Relaxed structures: SrSnO3

In SrSnO3, one Sn atom in 6 was replaced by Sc, Ru or Ir. All runs used one cell of 30 atoms, in which the atoms and the lattice relaxed.

SrSnO3 (Imma), relaxed in PBEsol:
{"group": "Imma", "cell": {"a": 5.71, "b": 8.043, "c": 5.763}, "sites": [["O", "4e", 0, 0.25, 0.0805], ["O", "8g", 0.25, 0.0451, 0.75], ["Sn", "4a", 0, 0, 0], ["Sr", "4e", 0, 0.25, 0.5096]]}

SrSnO3 (Imma), relaxed in PBE0:
{"group": "Imma", "cell": {"a": 5.71, "b": 8.038, "c": 5.746}, "sites": [["O", "4e", 0, 0.25, 0.0737], ["O", "8g", 0.25, 0.0404, 0.75], ["Sn", "4a", 0, 0, 0], ["Sr", "4e", 0, 0.25, 0.5078]]}

Sc substituting for Sn in SrSnO3 (Imma), 1 in 6, relaxed in PBEsol:
{"group": "C2/m", "cell": {"a": 9.913, "b": 17.137, "c": 5.765, "beta": 125.54}, "sites": [["O", "4i", 0.2463, 0, 0.175], ["O", "8j", 0.0362, 0.4159, 0.2834], ["O", "8j", 0.046, 0.2499, 0.2963], ["O", "8j", 0.0468, 0.0836, 0.2984], ["O", "8j", 0.2488, 0.1675, 0.8296], ["Sc", "2d", 0, 0.5, 0.5], ["Sn", "2a", 0, 0, 0], ["Sn", "4g", 0, 0.3326, 0], ["Sn", "4h", 0, 0.1666, 0.5], ["Sr", "4i", 0.2435, 0.5, 0.2488], ["Sr", "8j", 0.2467, 0.3359, 0.7371]]}

Sc substituting for Sn in SrSnO3 (Imma), 1 in 6, relaxed in HSE06:
{"group": "C2/m", "cell": {"a": 9.91, "b": 17.165, "c": 5.756, "beta": 125.46}, "sites": [["O", "4i", 0.2453, 0, 0.1785], ["O", "8j", 0.0339, 0.4156, 0.2801], ["O", "8j", 0.0409, 0.2499, 0.2914], ["O", "8j", 0.0417, 0.0838, 0.2931], ["O", "8j", 0.2488, 0.1679, 0.8227], ["Sc", "2d", 0, 0.5, 0.5], ["Sn", "2a", 0, 0, 0], ["Sn", "4g", 0, 0.3324, 0], ["Sn", "4h", 0, 0.1667, 0.5], ["Sr", "4i", 0.2454, 0.5, 0.2501], ["Sr", "8j", 0.2477, 0.3354, 0.74]]}

Ru substituting for Sn in SrSnO3 (Imma), 1 in 6, spin-polarized, relaxed in PBEsol:
{"group": "C2/m", "cell": {"a": 9.844, "b": 17.012, "c": 5.741, "beta": 125.55}, "sites": [["O", "4i", 0.2461, 0.5, 0.8229], ["O", "8j", 0.0418, 0.4188, 0.2965], ["O", "8j", 0.0443, 0.0833, 0.2939], ["O", "8j", 0.0458, 0.251, 0.2972], ["O", "8j", 0.2494, 0.3359, 0.1702], ["Ru", "2d", 0, 0.5, 0.5], ["Sn", "2a", 0, 0, 0], ["Sn", "4g", 0, 0.3337, 0], ["Sn", "4h", 0, 0.1669, 0.5], ["Sr", "4i", 0.2452, 0.5, 0.2524], ["Sr", "8j", 0.2465, 0.3371, 0.7378]]}

Ru substituting for Sn in SrSnO3 (Imma), 1 in 6, spin-polarized, relaxed in PBE0:
{"group": "C2/m", "cell": {"a": 9.83, "b": 17.056, "c": 5.71, "beta": 125.33}, "sites": [["O", "4i", 0.2478, 0.5, 0.8214], ["O", "8j", 0.0372, 0.4179, 0.2943], ["O", "8j", 0.0395, 0.0836, 0.289], ["O", "8j", 0.0399, 0.2508, 0.2912], ["O", "8j", 0.2491, 0.3354, 0.1785], ["Ru", "2d", 0, 0.5, 0.5], ["Sn", "2a", 0, 0, 0], ["Sn", "4g", 0, 0.3336, 0], ["Sn", "4h", 0, 0.1668, 0.5], ["Sr", "4i", 0.2465, 0.5, 0.2548], ["Sr", "8j", 0.2476, 0.3363, 0.7409]]}

Ru substituting for Sn in SrSnO3 (Imma), 1 in 6, spin-polarized, relaxed in HSE06:
{"group": "C2/m", "cell": {"a": 9.831, "b": 17.06, "c": 5.711, "beta": 125.33}, "sites": [["O", "4i", 0.2478, 0.5, 0.8215], ["O", "8j", 0.0373, 0.4179, 0.2944], ["O", "8j", 0.0396, 0.0836, 0.289], ["O", "8j", 0.04, 0.2508, 0.2913], ["O", "8j", 0.2491, 0.3354, 0.1784], ["Ru", "2d", 0, 0.5, 0.5], ["Sn", "2a", 0, 0, 0], ["Sn", "4g", 0, 0.3336, 0], ["Sn", "4h", 0, 0.1668, 0.5], ["Sr", "4i", 0.2464, 0.5, 0.2548], ["Sr", "8j", 0.2475, 0.3363, 0.7408]]}

Ir substituting for Sn in SrSnO3 (Imma), 1 in 6, spin-polarized, relaxed in PBEsol:
{"group": "C2/m", "cell": {"a": 9.848, "b": 17.012, "c": 5.746, "beta": 125.5}, "sites": [["Ir", "2d", 0, 0.5, 0.5], ["O", "4i", 0.2472, 0.5, 0.8301], ["O", "8j", 0.0437, 0.0835, 0.2931], ["O", "8j", 0.0455, 0.251, 0.2969], ["O", "8j", 0.0461, 0.4186, 0.3007], ["O", "8j", 0.2492, 0.3356, 0.1704], ["Sn", "2a", 0, 0, 0], ["Sn", "4g", 0, 0.3338, 0], ["Sn", "4h", 0, 0.1671, 0.5], ["Sr", "4i", 0.2475, 0.5, 0.257], ["Sr", "8j", 0.2474, 0.3368, 0.7393]]}

Ir substituting for Sn in SrSnO3 (Imma), 1 in 6, spin-polarized, relaxed in PBE0:
{"group": "C2/m", "cell": {"a": 9.849, "b": 16.992, "c": 5.724, "beta": 125.26}, "sites": [["Ir", "2d", 0, 0.5, 0.5], ["O", "4i", 0.249, 0, 0.1714], ["O", "8j", 0.039, 0.0838, 0.2889], ["O", "8j", 0.0401, 0.2514, 0.292], ["O", "8j", 0.0412, 0.4187, 0.2969], ["O", "8j", 0.2488, 0.3353, 0.1781], ["Sn", "2a", 0, 0, 0], ["Sn", "4g", 0, 0.3338, 0], ["Sn", "4h", 0, 0.1673, 0.5], ["Sr", "4i", 0.2499, 0, 0.7426], ["Sr", "8j", 0.2484, 0.3371, 0.7421]]}

Ir substituting for Sn in SrSnO3 (Imma), 1 in 6, spin-polarized, relaxed in HSE06:
{"group": "C2/m", "cell": {"a": 9.851, "b": 16.995, "c": 5.724, "beta": 125.26}, "sites": [["Ir", "2d", 0, 0.5, 0.5], ["O", "4i", 0.249, 0, 0.1714], ["O", "8j", 0.039, 0.0838, 0.289], ["O", "8j", 0.0402, 0.2514, 0.2921], ["O", "8j", 0.0412, 0.4187, 0.297], ["O", "8j", 0.2487, 0.3353, 0.178], ["Sn", "2a", 0, 0, 0], ["Sn", "4g", 0, 0.3337, 0], ["Sn", "4h", 0, 0.1673, 0.5], ["Sr", "4i", 0.25, 0, 0.7427], ["Sr", "8j", 0.2484, 0.3371, 0.7421]]}
